Cubic Ni4Al3Ge from first principles

Ni4Al3Ge was modelled from NiAl (Pm-3m) by replacing 25% of the Al by Ge in an ordered pattern.

Method
Our DFT code relaxed the cell in r2SCAN, with our DFT code's soft PAW datasets, plane waves to 500 eV, Gaussian smearing of 0.1 eV. A copy was also relaxed with the hybrid HSE06 (our DFT code) and PBEsol (our DFT code).

Computing times, on virtual CPUs of a shared AMD EPYC server
Method | k-points | One run
r2SCAN (our DFT code) | 10×10×10 | 30 s on 1 CPU
PBEsol (our DFT code) | 10×10×10 | 19 s on 1 CPU
r2SCAN+rVV10 (our DFT code) | 10×10×10 | 19 s on 1 CPU
HSE06 (our DFT code) | 8×8×8 | 38 s on 6 CPUs
RPA@r2SCAN (VASP) | n/a | not given
One run is the wall time to compute the 8-atom cell from scratch, at fixed geometry with those k-points, plus any analysis of its bands, orbitals and charges, which differs between methods. The RPA's time for a cell covers about twenty starts of its program, on the primitive cell and several k-meshes, which count as one run.

The properties listed below are for a state with no moment on Ni. HSE06 tends to make a metal's bands too wide and its moments too large, so a GGA is often nearer to measurement. The density of states is a broadened average over interpolated bands, and can be 20% or more from the value at the Fermi level itself.

Structure
The crystal is cubic (Im-3m). Its primitive cell in extended XYZ format, in Å:
8
Lattice="2.8682 2.8682 2.8682 -2.8682 2.8682 -2.8682 -2.8682 2.8682 2.8682" pbc="T T T"
Ge 1.434 1.434 1.434
Al -1.434 4.302 1.434
Al -1.434 1.434 1.434
Al -1.434 1.434 -1.434
Ni 0 0 0
Ni -2.868 2.868 0
Ni 0 2.868 2.868
Ni 0 2.868 0

Properties
Formation energy (eV/atom): r2SCAN gives −0.523, HSE06 gives −0.593, PBEsol gives −0.556
Volume per atom (Å³): r2SCAN gives 11.80, HSE06 gives 11.79, PBEsol gives 11.78
Bulk modulus (GPa): HSE06 gives 176, PBEsol gives 176
Density of states within 0.4 eV of E_F (states/eV per atom): r2SCAN gives 0.36, HSE06 gives 0.27, PBEsol gives 0.37
Shear modulus (GPa): HSE06 gives 74, PBEsol gives 66
Debye temperature from elasticity (K): HSE06 gives 480, PBEsol gives 457

It has no band gap in r2SCAN, and the states at the Fermi level are mainly Ni d and Al p. It has none in HSE06 either.

Stability
At 0 K, r2SCAN finds no imaginary vibration at the zone centre. Its r2SCAN energy of mixing from NiAl and NiGe in the Pm-3m structure is −24 meV/atom. The RPA's numerical error is about 5 meV per atom in a crystal with a clear gap and 15 in one without, or at times three times that, so it doesn't resolve smaller differences. Its formation energies count from magnetic elements whose own energies can be 0.1 to 0.2 eV per atom off. In RPA@r2SCAN (VASP), at the r2SCAN geometry, this crystal's formation energy from the elements is −0.481 eV/atom, and its energy of mixing from NiAl and NiGe in the Pm-3m structure is −38.4 meV/atom.